Relaxed structures: Sc2In3Ga3N8

In Sc2In3Ga3N8, one Ga atom in 12 (site 1 of 3) was replaced by B, Si or Cd. All runs used one cell of 64 atoms, in which the atoms and the lattice relaxed.

Sc2In3Ga3N8 (P3m1), relaxed in r2SCAN+D3(BJ):
{"group": "P3m1", "cell": {"a": 3.389, "c": 21.825}, "sites": [["Ga", "1a", 0, 0, 0.1257], ["Ga", "1a", 0, 0, 0.6244], ["Ga", "1c", "2/3", "1/3", 0.5099], ["In", "1a", 0, 0, 0.3843], ["In", "1c", "2/3", "1/3", 0.0002], ["In", "1c", "2/3", "1/3", 0.2494], ["N", "1a", 0, 0, 0.214], ["N", "1a", 0, 0, 0.4843], ["N", "1a", 0, 0, 0.7124], ["N", "1a", 0, 0, 0.9633], ["N", "1c", "2/3", "1/3", 0.1002], ["N", "1c", "2/3", "1/3", 0.3481], ["N", "1c", "2/3", "1/3", 0.5991], ["N", "1c", "2/3", "1/3", 0.8363], ["Sc", "1a", 0, 0, 0.8676], ["Sc", "1c", "2/3", "1/3", 0.7408]]}

B substituting for Ga (site 1 of 3) in Sc2In3Ga3N8 (P3m1), 1 in 12, relaxed in r2SCAN (doubtful: the result may have an error that comes from the set-up or the analysis):
64
Lattice="3.4398 -5.9206 0.0207 3.3778 5.8847 0.004 0.0799 -0.0314 21.713" pbc="T T T"
In 5.004 1.009 0.025
In 1.602 0.925 0.136
In 3.377 3.996 0.073
N 4.621 1.236 2.076
N 3.431 -1.956 2.179
N 1.463 0.569 2.283
N 3.438 4.218 2.293
Ga 3.31 0.022 2.714
Ga 5.091 2.943 2.722
Ga 5.134 -2.607 2.832
B 0.482 -0.331 2.914
N 0.144 -0.118 4.375
N 1.791 -2.988 4.647
N 3.458 -0.051 4.649
N 1.73 2.971 4.664
In 5.242 0.879 5.215
In 1.747 0.969 5.309
In 3.477 3.881 5.417
In 3.449 -1.988 5.455
N 5.224 0.903 7.426
N 1.771 0.948 7.478
N 3.478 3.888 7.55
N 3.497 -2.014 7.586
In 1.792 -3.033 8.295
In 0.073 -0.02 8.305
In 3.494 -0.019 8.271
In 1.759 2.904 8.306
N 1.783 -2.999 10.481
N 0.065 -0.026 10.482
N 3.477 -0.037 10.469
N 1.756 2.911 10.484
Ga 3.484 -2.01 11.043
Ga 1.77 0.946 11.049
Ga 3.458 3.886 11.047
Ga 5.172 0.928 11.069
N 3.483 -2.008 12.993
N 1.767 0.946 12.995
N 5.173 0.931 13.016
N 3.457 3.892 12.993
Ga 0.061 -0.027 13.548
Ga 1.748 2.919 13.539
Ga 1.782 -2.981 13.56
Ga 3.467 -0.047 13.565
N 5.177 -2.999 15.477
N 6.866 -0.06 15.496
N 3.454 -0.046 15.488
N 5.149 2.91 15.488
Sc 3.483 -2.012 16.119
Sc 5.161 0.937 16.098
Sc 1.752 0.959 16.091
Sc 3.438 3.894 16.099
N 3.489 -2.018 18.209
N 5.147 0.945 18.178
N 1.738 0.97 18.176
N 3.42 3.895 18.187
Sc 5.18 -3.01 18.935
Sc 3.436 -0.033 18.858
Sc 6.842 -0.046 18.87
Sc 5.132 2.913 18.861
N 3.381 -0.029 20.928
N 6.787 -0.019 20.949
N 5.123 2.962 20.939
N 1.78 2.875 21.058
In 3.485 -1.996 21.698

Si substituting for Ga (site 1 of 3) in Sc2In3Ga3N8 (P3m1), 1 in 12, relaxed in r2SCAN:
{"group": "P3m1", "cell": {"a": 6.79, "c": 21.911}, "sites": [["Ga", "1a", 0, 0, 0.6245], ["Ga", "1c", "2/3", "1/3", 0.5098], ["Ga", "3d", 0.1668, 0.3336, 0.5103], ["Ga", "3d", 0.5003, 0.0005, 0.6244], ["Ga", "3d", 0.5049, 0.0097, 0.1267], ["In", "1a", 0, 0, 0.3852], ["In", "1c", "2/3", "1/3", 0.2517], ["In", "1c", "2/3", "1/3", 0.9988], ["In", "3d", 0.0014, 0.5007, 0.3845], ["In", "3d", 0.1646, 0.3292, 0.0001], ["In", "3d", 0.1658, 0.3317, 0.2491], ["N", "1a", 0, 0, 0.2061], ["N", "1a", 0, 0, 0.4849], ["N", "1a", 0, 0, 0.713], ["N", "1a", 0, 0, 0.9613], ["N", "1c", "2/3", "1/3", 0.0989], ["N", "1c", "2/3", "1/3", 0.349], ["N", "1c", "2/3", "1/3", 0.5992], ["N", "1c", "2/3", "1/3", 0.8373], ["N", "3d", 0.0005, 0.5003, 0.4845], ["N", "3d", 0.0026, 0.5013, 0.9644], ["N", "3d", 0.1514, 0.3027, 0.1015], ["N", "3d", 0.1658, 0.3316, 0.3468], ["N", "3d", 0.1666, 0.3333, 0.5996], ["N", "3d", 0.1674, 0.3348, 0.8363], ["N", "3d", 0.5004, 0.0007, 0.2135], ["N", "3d", 0.5004, 0.0008, 0.7126], ["Sc", "1a", 0, 0, 0.8658], ["Sc", "1c", "2/3", "1/3", 0.7411], ["Sc", "3d", 0.0009, 0.5004, 0.8676], ["Sc", "3d", 0.167, 0.3339, 0.7404], ["Si", "1a", 0, 0, 0.1263]]}

Si substituting for Ga (site 1 of 3) in Sc2In3Ga3N8 (P3m1), 1 in 12, relaxed in PBEsol:
{"group": "P3m1", "cell": {"a": 6.774, "c": 21.842}, "sites": [["Ga", "1a", 0, 0, 0.6251], ["Ga", "1c", "2/3", "1/3", 0.5099], ["Ga", "3d", 0.1668, 0.3336, 0.5104], ["Ga", "3d", 0.5002, 0.0005, 0.6249], ["Ga", "3d", 0.5046, 0.0091, 0.1261], ["In", "1a", 0, 0, 0.3853], ["In", "1c", "2/3", "1/3", 0.2515], ["In", "1c", "2/3", "1/3", 0.9981], ["In", "3d", 0.0014, 0.5007, 0.3846], ["In", "3d", 0.1646, 0.3292, 0.9995], ["In", "3d", 0.1658, 0.3317, 0.2491], ["N", "1a", 0, 0, 0.2062], ["N", "1a", 0, 0, 0.485], ["N", "1a", 0, 0, 0.714], ["N", "1a", 0, 0, 0.9606], ["N", "1c", "2/3", "1/3", 0.0983], ["N", "1c", "2/3", "1/3", 0.3489], ["N", "1c", "2/3", "1/3", 0.5997], ["N", "1c", "2/3", "1/3", 0.8374], ["N", "3d", 0.0005, 0.5002, 0.4846], ["N", "3d", 0.0027, 0.5014, 0.9637], ["N", "3d", 0.1519, 0.3038, 0.1011], ["N", "3d", 0.1658, 0.3316, 0.3469], ["N", "3d", 0.1666, 0.3333, 0.6001], ["N", "3d", 0.1674, 0.3348, 0.8363], ["N", "3d", 0.5003, 0.0006, 0.2134], ["N", "3d", 0.5004, 0.0008, 0.7136], ["Sc", "1a", 0, 0, 0.8654], ["Sc", "1c", "2/3", "1/3", 0.7416], ["Sc", "3d", 0.0009, 0.5004, 0.8672], ["Sc", "3d", 0.167, 0.3339, 0.7408], ["Si", "1a", 0, 0, 0.1257]]}

Si substituting for Ga (site 1 of 3) in Sc2In3Ga3N8 (P3m1), 1 in 12, relaxed in HSE06:
{"group": "P3m1", "cell": {"a": 6.785, "c": 21.839}, "sites": [["Ga", "1a", 0, 0, 0.6244], ["Ga", "1c", "2/3", "1/3", 0.5095], ["Ga", "3d", 0.1668, 0.3336, 0.5099], ["Ga", "3d", 0.5002, 0.0005, 0.6243], ["Ga", "3d", 0.5049, 0.0098, 0.1267], ["In", "1a", 0, 0, 0.3847], ["In", "1c", "2/3", "1/3", 0.2516], ["In", "1c", "2/3", "1/3", 0.9988], ["In", "3d", 0.0014, 0.5007, 0.3841], ["In", "3d", 0.1646, 0.3292, 0], ["In", "3d", 0.1659, 0.3318, 0.2489], ["N", "1a", 0, 0, 0.2064], ["N", "1a", 0, 0, 0.4844], ["N", "1a", 0, 0, 0.7133], ["N", "1a", 0, 0, 0.9617], ["N", "1c", "2/3", "1/3", 0.0988], ["N", "1c", "2/3", "1/3", 0.349], ["N", "1c", "2/3", "1/3", 0.5991], ["N", "1c", "2/3", "1/3", 0.8377], ["N", "3d", 0.0005, 0.5003, 0.4841], ["N", "3d", 0.0025, 0.5012, 0.9649], ["N", "3d", 0.1514, 0.3029, 0.1014], ["N", "3d", 0.1658, 0.3317, 0.3468], ["N", "3d", 0.1666, 0.3333, 0.5996], ["N", "3d", 0.1674, 0.3348, 0.8366], ["N", "3d", 0.5004, 0.0007, 0.713], ["N", "3d", 0.5004, 0.0008, 0.2139], ["Sc", "1a", 0, 0, 0.866], ["Sc", "1c", "2/3", "1/3", 0.7413], ["Sc", "3d", 0.0009, 0.5004, 0.8678], ["Sc", "3d", 0.167, 0.3339, 0.7405], ["Si", "1a", 0, 0, 0.1262]]}

Cd substituting for Ga (site 1 of 3) in Sc2In3Ga3N8 (P3m1), 1 in 12, relaxed in r2SCAN:
{"group": "P3m1", "cell": {"a": 6.829, "c": 21.931}, "sites": [["Cd", "1a", 0, 0, 0.1245], ["Ga", "1a", 0, 0, 0.6245], ["Ga", "1c", "2/3", "1/3", 0.5111], ["Ga", "3d", 0.0005, 0.5003, 0.6246], ["Ga", "3d", 0.0051, 0.5025, 0.1253], ["Ga", "3d", 0.1663, 0.3326, 0.5104], ["In", "1a", 0, 0, 0.3839], ["In", "1c", "2/3", "1/3", 0.2489], ["In", "1c", "2/3", "1/3", 0.9999], ["In", "3d", 0.1684, 0.3369, 0.2518], ["In", "3d", 0.1687, 0.3373, 0.9983], ["In", "3d", 0.5008, 0.0016, 0.3858], ["N", "1a", 0, 0, 0.2245], ["N", "1a", 0, 0, 0.4846], ["N", "1a", 0, 0, 0.7123], ["N", "1a", 0, 0, 0.9637], ["N", "1c", "2/3", "1/3", 0.1002], ["N", "1c", "2/3", "1/3", 0.3482], ["N", "1c", "2/3", "1/3", 0.6001], ["N", "1c", "2/3", "1/3", 0.8346], ["N", "3d", 0.0007, 0.5004, 0.7125], ["N", "3d", 0.001, 0.5005, 0.2142], ["N", "3d", 0.1661, 0.3322, 0.8356], ["N", "3d", 0.1666, 0.3332, 0.5995], ["N", "3d", 0.1682, 0.3363, 0.3505], ["N", "3d", 0.1817, 0.3634, 0.0963], ["N", "3d", 0.5004, 0.0008, 0.4856], ["N", "3d", 0.5015, 0.003, 0.9612], ["Sc", "1a", 0, 0, 0.8669], ["Sc", "1c", "2/3", "1/3", 0.7394], ["Sc", "3d", 0.1665, 0.3329, 0.7402], ["Sc", "3d", 0.5005, 0.0009, 0.8656]]}

Cd substituting for Ga (site 1 of 3) in Sc2In3Ga3N8 (P3m1), 1 in 12, relaxed in PBEsol:
{"group": "P3m1", "cell": {"a": 6.809, "c": 21.868}, "sites": [["Cd", "1a", 0, 0, 0.1239], ["Ga", "1a", 0, 0, 0.6252], ["Ga", "1c", "2/3", "1/3", 0.5113], ["Ga", "3d", 0.0005, 0.5003, 0.6252], ["Ga", "3d", 0.0046, 0.5023, 0.1247], ["Ga", "3d", 0.1663, 0.3326, 0.5106], ["In", "1a", 0, 0, 0.3841], ["In", "1c", "2/3", "1/3", 0.249], ["In", "1c", "2/3", "1/3", 0.9993], ["In", "3d", 0.1684, 0.3368, 0.2517], ["In", "3d", 0.1686, 0.3371, 0.9978], ["In", "3d", 0.5008, 0.0016, 0.3859], ["N", "1a", 0, 0, 0.2236], ["N", "1a", 0, 0, 0.4847], ["N", "1a", 0, 0, 0.7133], ["N", "1a", 0, 0, 0.9629], ["N", "1c", "2/3", "1/3", 0.0997], ["N", "1c", "2/3", "1/3", 0.3483], ["N", "1c", "2/3", "1/3", 0.6006], ["N", "1c", "2/3", "1/3", 0.8347], ["N", "3d", 0.0007, 0.5004, 0.7135], ["N", "3d", 0.0009, 0.5004, 0.214], ["N", "3d", 0.1661, 0.3323, 0.8357], ["N", "3d", 0.1666, 0.3332, 0.6], ["N", "3d", 0.1681, 0.3362, 0.3504], ["N", "3d", 0.181, 0.362, 0.0959], ["N", "3d", 0.5004, 0.0007, 0.4857], ["N", "3d", 0.5015, 0.003, 0.9605], ["Sc", "1a", 0, 0, 0.8665], ["Sc", "1c", "2/3", "1/3", 0.7399], ["Sc", "3d", 0.1665, 0.3329, 0.7407], ["Sc", "3d", 0.5004, 0.0009, 0.8653]]}

Cd substituting for Ga (site 1 of 3) in Sc2In3Ga3N8 (P3m1), 1 in 12, relaxed in r2SCAN+D3(BJ):
{"group": "P3m1", "cell": {"a": 6.807, "c": 21.859}, "sites": [["Cd", "1a", 0, 0, 0.1244], ["Ga", "1a", 0, 0, 0.6245], ["Ga", "1c", "2/3", "1/3", 0.5112], ["Ga", "3d", 0.0006, 0.5003, 0.6246], ["Ga", "3d", 0.0048, 0.5024, 0.1252], ["Ga", "3d", 0.1663, 0.3326, 0.5105], ["In", "1a", 0, 0, 0.384], ["In", "1c", "2/3", "1/3", 0.249], ["In", "1c", "2/3", "1/3", 0.9999], ["In", "3d", 0.1685, 0.337, 0.2518], ["In", "3d", 0.1687, 0.3373, 0.9982], ["In", "3d", 0.5008, 0.0017, 0.3859], ["N", "1a", 0, 0, 0.2244], ["N", "1a", 0, 0, 0.4847], ["N", "1a", 0, 0, 0.7123], ["N", "1a", 0, 0, 0.9636], ["N", "1c", "2/3", "1/3", 0.1002], ["N", "1c", "2/3", "1/3", 0.3483], ["N", "1c", "2/3", "1/3", 0.6002], ["N", "1c", "2/3", "1/3", 0.8346], ["N", "3d", 0.0008, 0.5004, 0.7125], ["N", "3d", 0.0009, 0.5005, 0.2141], ["N", "3d", 0.1661, 0.3322, 0.8356], ["N", "3d", 0.1666, 0.3332, 0.5996], ["N", "3d", 0.1682, 0.3364, 0.3505], ["N", "3d", 0.1817, 0.3633, 0.0963], ["N", "3d", 0.5004, 0.0008, 0.4857], ["N", "3d", 0.5015, 0.003, 0.9611], ["Sc", "1a", 0, 0, 0.8669], ["Sc", "1c", "2/3", "1/3", 0.7394], ["Sc", "3d", 0.1665, 0.3329, 0.7402], ["Sc", "3d", 0.5005, 0.0009, 0.8655]]}

Cd substituting for Ga (site 1 of 3) in Sc2In3Ga3N8 (P3m1), 1 in 12, relaxed in HSE06:
{"group": "P3m1", "cell": {"a": 6.822, "c": 21.867}, "sites": [["Cd", "1a", 0, 0, 0.1247], ["Ga", "1a", 0, 0, 0.6244], ["Ga", "1c", "2/3", "1/3", 0.5108], ["Ga", "3d", 0.0005, 0.5003, 0.6245], ["Ga", "3d", 0.0047, 0.5024, 0.1255], ["Ga", "3d", 0.1663, 0.3326, 0.5101], ["In", "1a", 0, 0, 0.3835], ["In", "1c", "2/3", "1/3", 0.249], ["In", "1c", "2/3", "1/3", 0.9997], ["In", "3d", 0.1683, 0.3366, 0.2517], ["In", "3d", 0.1687, 0.3374, 0.9981], ["In", "3d", 0.5007, 0.0015, 0.3854], ["N", "1a", 0, 0, 0.2247], ["N", "1a", 0, 0, 0.4841], ["N", "1a", 0, 0, 0.7126], ["N", "1a", 0, 0, 0.9641], ["N", "1c", "2/3", "1/3", 0.0999], ["N", "1c", "2/3", "1/3", 0.3484], ["N", "1c", "2/3", "1/3", 0.6], ["N", "1c", "2/3", "1/3", 0.8349], ["N", "3d", 0.0007, 0.5004, 0.7128], ["N", "3d", 0.0009, 0.5005, 0.2146], ["N", "3d", 0.1661, 0.3322, 0.8359], ["N", "3d", 0.1666, 0.3332, 0.5994], ["N", "3d", 0.1681, 0.3362, 0.3506], ["N", "3d", 0.1815, 0.363, 0.0961], ["N", "3d", 0.5004, 0.0008, 0.4851], ["N", "3d", 0.5014, 0.0029, 0.9616], ["Sc", "1a", 0, 0, 0.8671], ["Sc", "1c", "2/3", "1/3", 0.7396], ["Sc", "3d", 0.1665, 0.3329, 0.7403], ["Sc", "3d", 0.5005, 0.0009, 0.8658]]}
